Relaxed structures: BeZnTe2

Biaxial strain was applied to BeZnTe2 in the (0001) plane. Positive strain is tensile. Indices refer to the conventional cell of the ordered crystal (R3m). On the cubic axes of the simpler crystal in which Be and Zn aren't told apart, (0001) is of the type {111}. The atoms and the rest of the lattice relaxed, so that the only stress is the imposed one.

BeZnTe2 (R3m), relaxed in r2SCAN (VASP):
{"group": "R3m", "cell": {"a": 4.166, "c": 20.455}, "sites": [["Be", "3a", 0, 0, 0.4989], ["Te", "3a", 0, 0, 0.1285], ["Te", "3a", 0, 0, 0.6184], ["Zn", "3a", 0, 0, 0.9997]]}

BeZnTe2 (R3m), relaxed in PBEsol (VASP):
{"group": "R3m", "cell": {"a": 4.131, "c": 20.301}, "sites": [["Be", "3a", 0, 0, 0.5014], ["Te", "3a", 0, 0, 0.3819], ["Te", "3a", 0, 0, 0.8712], ["Zn", "3a", 0, 0, 0]]}

BeZnTe2 (R3m), relaxed in LDA (GPAW):
{"group": "R3m", "cell": {"a": 4.081, "c": 20.029}, "sites": [["Be", "3a", 0, 0, 0.5015], ["Te", "3a", 0, 0, 0.3815], ["Te", "3a", 0, 0, 0.8715], ["Zn", "3a", 0, 0, 0.0001]]}

BeZnTe2 (R3m), +1.5% biaxial strain in the (0001) plane, relaxed in r2SCAN (VASP):
{"group": "R3m", "cell": {"a": 4.228, "c": 20.312}, "sites": [["Be", "3a", 0, 0, 0.4986], ["Te", "3a", 0, 0, 0.1288], ["Te", "3a", 0, 0, 0.619], ["Zn", "3a", 0, 0, 0.999]]}

BeZnTe2 (R3m), +1.5% biaxial strain in the (0001) plane, relaxed in PBEsol (VASP):
{"group": "R3m", "cell": {"a": 4.193, "c": 20.144}, "sites": [["Be", "3a", 0, 0, 0.4983], ["Te", "3a", 0, 0, 0.1292], ["Te", "3a", 0, 0, 0.6188], ["Zn", "3a", 0, 0, 0.9992]]}

BeZnTe2 (R3m), +1.5% biaxial strain in the (0001) plane, relaxed in LDA (GPAW):
{"group": "R3m", "cell": {"a": 4.143, "c": 19.872}, "sites": [["Be", "3a", 0, 0, 0.4982], ["Te", "3a", 0, 0, 0.1289], ["Te", "3a", 0, 0, 0.6192], ["Zn", "3a", 0, 0, 0.999]]}

BeZnTe2 (R3m), +3% biaxial strain in the (0001) plane, relaxed in r2SCAN (VASP):
{"group": "R3m", "cell": {"a": 4.291, "c": 20.165}, "sites": [["Be", "3a", 0, 0, 0.5015], ["Te", "3a", 0, 0, 0.3805], ["Te", "3a", 0, 0, 0.8709], ["Zn", "3a", 0, 0, 0.0018]]}

BeZnTe2 (R3m), +3% biaxial strain in the (0001) plane, relaxed in PBEsol (VASP):
{"group": "R3m", "cell": {"a": 4.255, "c": 19.991}, "sites": [["Be", "3a", 0, 0, 0.5019], ["Te", "3a", 0, 0, 0.3806], ["Te", "3a", 0, 0, 0.8704], ["Zn", "3a", 0, 0, 0.0016]]}

BeZnTe2 (R3m), +3% biaxial strain in the (0001) plane, relaxed in LDA (GPAW):
{"group": "R3m", "cell": {"a": 4.204, "c": 19.722}, "sites": [["Be", "3a", 0, 0, 0.498], ["Te", "3a", 0, 0, 0.1293], ["Te", "3a", 0, 0, 0.6198], ["Zn", "3a", 0, 0, 0.9982]]}

BeZnTe2 (R3m), +4.5% biaxial strain in the (0001) plane, relaxed in r2SCAN (VASP):
{"group": "R3m", "cell": {"a": 4.353, "c": 20.03}, "sites": [["Be", "3a", 0, 0, 0.4984], ["Te", "3a", 0, 0, 0.1294], ["Te", "3a", 0, 0, 0.6201], ["Zn", "3a", 0, 0, 0.9975]]}

BeZnTe2 (R3m), +4.5% biaxial strain in the (0001) plane, relaxed in PBEsol (VASP):
{"group": "R3m", "cell": {"a": 4.317, "c": 19.845}, "sites": [["Be", "3a", 0, 0, 0.5021], ["Te", "3a", 0, 0, 0.38], ["Te", "3a", 0, 0, 0.8701], ["Zn", "3a", 0, 0, 0.0024]]}

BeZnTe2 (R3m), +4.5% biaxial strain in the (0001) plane, relaxed in LDA (GPAW):
{"group": "R3m", "cell": {"a": 4.265, "c": 19.579}, "sites": [["Be", "3a", 0, 0, 0.5022], ["Te", "3a", 0, 0, 0.3796], ["Te", "3a", 0, 0, 0.8703], ["Zn", "3a", 0, 0, 0.0025]]}

BeZnTe2 (R3m), +4.5% biaxial strain in the (0001) plane, other dimensions held, relaxed in r2SCAN (VASP):
{"group": "R3m", "cell": {"a": 4.353, "c": 20.455}, "sites": [["Be", "3a", 0, 0, 0.4989], ["Te", "3a", 0, 0, 0.1288], ["Te", "3a", 0, 0, 0.6195], ["Zn", "3a", 0, 0, 0.9982]]}

BeZnTe2 (R3m), +4.5% biaxial strain in the (0001) plane, other dimensions held, relaxed in PBEsol (VASP):
{"group": "R3m", "cell": {"a": 4.317, "c": 20.301}, "sites": [["Be", "3a", 0, 0, 0.5015], ["Te", "3a", 0, 0, 0.3806], ["Te", "3a", 0, 0, 0.8708], ["Zn", "3a", 0, 0, 0.0018]]}

BeZnTe2 (R3m), +4.5% biaxial strain in the (0001) plane, other dimensions held, relaxed in LDA (GPAW):
{"group": "R3m", "cell": {"a": 4.265, "c": 20.03}, "sites": [["Be", "3a", 0, 0, 0.5015], ["Te", "3a", 0, 0, 0.3802], ["Te", "3a", 0, 0, 0.871], ["Zn", "3a", 0, 0, 0.0019]]}
